Relaxed structures: Sr2RuSnO6

A uniaxial stress strained Sr2RuSnO6 along [100]. Positive strain is tensile. Indices refer to the conventional cell of the ordered crystal (C2/m). The atoms and the rest of the lattice relaxed, so that the only stress is the imposed one.

Sr2RuSnO6 (C2/m), -1% uniaxial strain along [100], spin-polarized, relaxed in PBEsol (VASP):
{"group": "C2/m", "cell": {"a": 9.625, "b": 5.615, "c": 5.703, "beta": 124.93}, "sites": [["O", "4i", 0.2453, 0, 0.8226], ["O", "8j", 0.0423, 0.2472, 0.2978], ["Ru", "2c", 0, 0, 0.5], ["Sn", "2b", 0, 0.5, 0], ["Sr", "4i", 0.2468, 0.5, 0.7389]]}

Sr2RuSnO6 (C2/m), -0.5% uniaxial strain along [100], spin-polarized, relaxed in PBEsol (VASP):
{"group": "C2/m", "cell": {"a": 9.674, "b": 5.61, "c": 5.705, "beta": 125.15}, "sites": [["O", "4i", 0.2456, 0, 0.8223], ["O", "8j", 0.0422, 0.2468, 0.2976], ["Ru", "2c", 0, 0, 0.5], ["Sn", "2b", 0, 0.5, 0], ["Sr", "4i", 0.2474, 0.5, 0.7399]]}

Sr2RuSnO6 (C2/m), +0.5% uniaxial strain along [100], spin-polarized, relaxed in PBEsol (VASP):
{"group": "C2/m", "cell": {"a": 9.771, "b": 5.599, "c": 5.71, "beta": 125.58}, "sites": [["O", "4i", 0.2461, 0, 0.8218], ["O", "8j", 0.0422, 0.2461, 0.2974], ["Ru", "2c", 0, 0, 0.5], ["Sn", "2b", 0, 0.5, 0], ["Sr", "4i", 0.2487, 0.5, 0.7419]]}

Sr2RuSnO6 (C2/m), +1% uniaxial strain along [100], spin-polarized, relaxed in PBEsol (VASP):
{"group": "C2/m", "cell": {"a": 9.783, "b": 5.593, "c": 5.713, "beta": 125.5}, "sites": [["O", "4i", 0.2464, 0, 0.6712], ["O", "8j", 0.0422, 0.2458, 0.787], ["Ru", "2c", 0, 0, 0.5], ["Sn", "2b", 0, 0.5, 0], ["Sr", "4i", 0.2493, 0.5, 0.7558]]}

Sr2RuSnO6 (C2/m), +1% uniaxial strain along [100], other dimensions held, spin-polarized, relaxed in PBEsol (VASP):
{"group": "C2/m", "cell": {"a": 9.82, "b": 5.604, "c": 5.727, "beta": 125.64}, "sites": [["O", "4i", 0.2462, 0, 0.8215], ["O", "8j", 0.0422, 0.246, 0.2976], ["Ru", "2c", 0, 0, 0.5], ["Sn", "2b", 0, 0.5, 0], ["Sr", "4i", 0.2488, 0.5, 0.7421]]}
